Crystal record: In2Al2Sb3As (R3m)

In2Al2Sb3As was built from Ga2Al2P3As (R3m; itself made from GaP by substitution) by replacing P by Sb, then replacing Ga by In.

The geometry is from PBE (our DFT code, 420 eV cutoff) under symmetry constraints. Single-point runs followed with the hybrid HSEsol (our DFT code). Values from the machine-learned potential PET-OMAD-S follow a separate relaxation.

Computing times, on virtual CPUs of a shared Intel Xeon (Granite Rapids) server
Method | k-points | One run
PBE (our DFT code) | 6×6×6 | 1.8 min on 1 CPU
TPSS (VASP) | 6×6×6 | not given
HSEsol (our DFT code) | 4×4×4 | 5.5 min on 2 CPUs
PET-OMAD-S | n/a | under 1 s on 1 CPU
One run is the wall time to compute the 8-atom cell from scratch, at fixed geometry with those k-points, plus any analysis of its bands, orbitals and charges, which differs between methods.

Band gap (eV): PBE gives 0.00, HSEsol gives 0.20
Formation energy (eV/atom): PBE gives −0.172, PET-OMAD-S gives −0.126
Volume per atom (Å³): PBE gives 31.50, PET-OMAD-S gives 30.15
Bulk modulus (GPa): PET-OMAD-S gives 48
Highest TO phonon at Γ (cm⁻¹): PBE gives 336, PET-OMAD-S gives 345

It has no band gap in PBE.

At 0 K, PBE finds no imaginary vibration at the zone centre.

The crystal is trigonal, R3m (No. 160, hexagonal axes), with a = 4.469 Å, c = 43.697 Å. Its sites are Al 3a (0, 0, 0.0015), 3a (0, 0, 0.2532); Sb 3a (0, 0, 0.8098), 3a (0, 0, 0.5668), 3a (0, 0, 0.3149); In 3a (0, 0, 0.7442), 3a (0, 0, 0.5013); As 3a (0, 0, 0.0582).